Computed properties of In2B3N5 (C2)

In2B3N5 was built from Al2B3N5 (C2; itself made from BN by substitution) by replacing Al by In.

Method
Structure relaxed by PBEsol in the program VASP. Also run on that structure: the hybrid PBE0 (VASP). Relaxed separately: the machine-learned potential PET-MAD-S 1.6.

Computing times, on virtual CPUs of a shared server
Method | k-points | One run
PBEsol (VASP) | 10×10×8 | 3.6 min on 6 CPUs
PBE0 (VASP) | 5×5×4 | 30 min on 16 CPUs
PET-MAD-S 1.6 | n/a | under 1 s on 1 CPU
One run is the wall time to compute the 10-atom cell from scratch, at fixed geometry with those k-points, plus any analysis of its bands, orbitals and charges, which differs between methods.

The cell's proportions changed by 34% as it relaxed. In PBEsol, the valence edge lies off the points of symmetry and was only roughly located, which at times puts the hole mass 10% or more off.

Structure
data_In2B3N5
_symmetry_space_group_name_H-M 'C2'
_symmetry_Int_Tables_number 5
_cell_length_a 8.14
_cell_length_b 4.815
_cell_length_c 5.712
_cell_angle_alpha 90
_cell_angle_beta 123.92
_cell_angle_gamma 90
loop_
_atom_site_label
_atom_site_fract_x
_atom_site_fract_y
_atom_site_fract_z
B1 0.1014 0.2585 0.2486
B2 0 0.657 0.5
N1 0.3114 0.3294 0.4162
N2 0.0392 0.4622 0.751
N3 0 0.061 0
In1 0.2222 0.7158 0.1715

In has 4 N at 2.10 to 2.34 Å.

Properties
Property | Method and value
Band gap (eV) | PBEsol gives 2.07, PBE0 gives 4.03
Formation energy (eV/atom) | PBEsol gives −0.449, PET-MAD-S 1.6 gives −0.498
Volume per atom (Å³) | PBEsol gives 9.29, PET-MAD-S 1.6 gives 9.27
Bulk modulus (GPa) | PET-MAD-S 1.6 gives 206
Harmonic-mean hole mass (m_e) | PBEsol gives 0.93

In PBEsol the gap is indirect; the valence edge is mainly N p; the conduction edge is mainly N s, In s and N p.

Stability
At 0 K, PET-MAD-S 1.6 finds no imaginary vibration in a supercell of 80 atoms.